Relaxed structures: Na2Tl3Br5

Films of Na2Tl3Br5 were cut with (100) or (110) faces. Each has the bulk's composition, and bare surfaces. Indices refer to the conventional cell of the ordered crystal (C2/m). The in-plane lattice was held at the bulk's, and all atoms relaxed.

Na2Tl3Br5 (C2/m), relaxed in HSE06:
{"group": "C2/m", "cell": {"a": 15.025, "b": 4.564, "c": 11.426, "beta": 120.26}, "sites": [["Br", "2c", 0, 0, 0.5], ["Br", "4i", 0.0849, 0.5, 0.8691], ["Br", "4i", 0.1969, 0, 0.3278], ["Na", "4i", 0.1029, 0.5, 0.4081], ["Tl", "2a", 0, 0, 0], ["Tl", "4i", 0.2046, 0, 0.792]]}

Na2Tl3Br5 (C2/m), relaxed in PBEsol:
{"group": "C2/m", "cell": {"a": 14.679, "b": 4.445, "c": 11.181, "beta": 120.33}, "sites": [["Br", "2c", 0, 0, 0.5], ["Br", "4i", 0.0882, 0.5, 0.8725], ["Br", "4i", 0.1949, 0, 0.3256], ["Na", "4i", 0.1004, 0.5, 0.4096], ["Tl", "2a", 0, 0, 0], ["Tl", "4i", 0.2089, 0, 0.7957]]}

The (100) surface of Na2Tl3Br5 (C2/m), 12.7 Å film, relaxed in HSE06:
20
Lattice="11.4257 0 0 0 4.5643 0 0 0 24.6299" pbc="T T F"
Tl 11.278 2.282 6.541
Br 6.572 2.282 6.641
Br 1.467 0 7.794
Na 7.616 0 7.971
Tl 4.146 2.282 8.496
Br 9.664 2.282 9.13
Br 5.771 0 10.211
Na 11.422 0 10.464
Br 1.59 2.282 11.646
Tl 7.728 2.282 11.821
Tl 3.637 0 12.809
Br 9.775 0 12.984
Na 11.369 2.282 14.166
Br 5.595 2.282 14.419
Br 1.702 0 15.5
Tl 7.22 0 16.134
Na 3.749 2.282 16.659
Br 9.898 2.282 16.836
Br 4.793 0 17.989
Tl 0.087 0 18.089

The (100) surface of Na2Tl3Br5 (C2/m), 12.7 Å film, relaxed in PBEsol:
20
Lattice="11.1811 0 0 0 4.4451 0 0 0 24.6299" pbc="T T F"
Tl 11.072 2.223 6.631
Br 6.278 2.223 6.766
Br 1.481 0 7.892
Na 7.425 0 8.046
Tl 3.977 2.223 8.694
Br 9.431 2.223 9.151
Br 5.634 0 10.321
Na 11.147 0 10.486
Br 1.576 2.223 11.628
Tl 7.551 2.223 11.816
Tl 3.572 0 12.814
Br 9.546 0 13.002
Na 11.157 2.223 14.144
Br 5.488 2.223 14.309
Br 1.691 0 15.478
Tl 7.145 0 15.936
Na 3.697 2.223 16.584
Br 9.641 2.223 16.738
Br 4.844 0 17.864
Tl 0.05 0 17.999

The (100) surface of Na2Tl3Br5 (C2/m), 12.7 Å film, relaxed in r2SCAN:
20
Lattice="11.4129 0 0 0 4.4899 0 0 0 24.6299" pbc="T T F"
Tl 11.245 2.245 6.588
Br 6.52 2.245 6.712
Br 1.455 0 7.865
Na 7.63 0 8.032
Tl 4.108 2.245 8.573
Br 9.631 2.245 9.172
Br 5.781 0 10.256
Na 11.375 0 10.485
Br 1.581 2.245 11.611
Tl 7.707 2.245 11.861
Tl 3.646 0 12.769
Br 9.771 0 13.019
Na 11.391 2.245 14.145
Br 5.572 2.245 14.374
Br 1.722 0 15.458
Tl 7.244 0 16.057
Na 3.723 2.245 16.598
Br 9.898 2.245 16.765
Br 4.832 0 17.918
Tl 0.107 0 18.042

The (110) surface of Na2Tl3Br5 (C2/m), 8.4 Å film, relaxed in HSE06:
20
Lattice="7.8514 -0.01 0 -2.3316 10.0139 0 0 0 20.6496" pbc="T T F"
Br 1.388 1.322 6.458
Na 4.012 6.115 7.221
Br 5.599 3.924 7.349
Tl 0.178 8.607 7.354
Tl 6.62 1.024 7.999
Br 1.577 5.803 8.449
Tl 2.796 2.798 8.856
Br 5.427 7.778 8.932
Na -1.039 5.102 9.732
Br 1.578 9.749 9.999
Br -0.018 2.442 10.651
Na 2.6 7.09 10.917
Br 3.985 4.403 11.718
Tl -1.235 9.394 11.793
Br -0.017 6.389 12.2
Tl 5.123 1.143 12.651
Tl 1.383 3.585 13.296
Br 3.813 8.257 13.301
Na 5.401 6.067 13.429
Br 2.505 0.856 14.191

The (110) surface of Na2Tl3Br5 (C2/m), 8.4 Å film, relaxed in PBEsol:
20
Lattice="7.6685 0 0 -2.2647 9.7886 0 0 0 20.6496" pbc="T T F"
Br 1.324 1.329 6.532
Na 3.892 6.021 7.176
Br 5.476 3.837 7.356
Tl 0.159 8.445 7.486
Tl 6.431 0.993 8.077
Br 1.508 5.656 8.472
Tl 2.764 2.752 8.867
Br 5.246 7.632 8.999
Na -1.083 4.989 9.773
Br 1.541 9.56 10.034
Br -0.002 2.363 10.615
Na 2.622 6.934 10.876
Br 3.962 4.29 11.651
Tl -1.224 9.171 11.783
Br 0.031 6.266 12.178
Tl 5.042 1.142 12.572
Tl 1.38 3.478 13.164
Br 3.732 8.086 13.293
Na 5.316 5.902 13.474
Br 2.48 0.805 14.117

The (110) surface of Na2Tl3Br5 (C2/m), 8.4 Å film, relaxed in r2SCAN:
20
Lattice="7.735 0.0404 0 -2.2328 9.9587 0 0 0 20.6496" pbc="T T F"
Br 1.356 1.362 6.525
Na 3.962 6.157 7.172
Br 5.591 3.998 7.314
Tl 0.223 8.583 7.426
Tl 6.474 1.09 8.025
Br 1.582 5.757 8.479
Tl 2.846 2.801 8.877
Br 5.337 7.794 8.959
Na -1.031 5.102 9.744
Br 1.593 9.692 10.052
Br 0.023 2.461 10.597
Na 2.647 7.051 10.906
Br 4.014 4.399 11.69
Tl -1.23 9.351 11.773
Br 0.034 6.396 12.171
Tl 5.11 1.144 12.625
Tl 1.393 3.569 13.224
Br 3.76 8.195 13.336
Na 5.388 6.036 13.477
Br 2.493 0.832 14.124
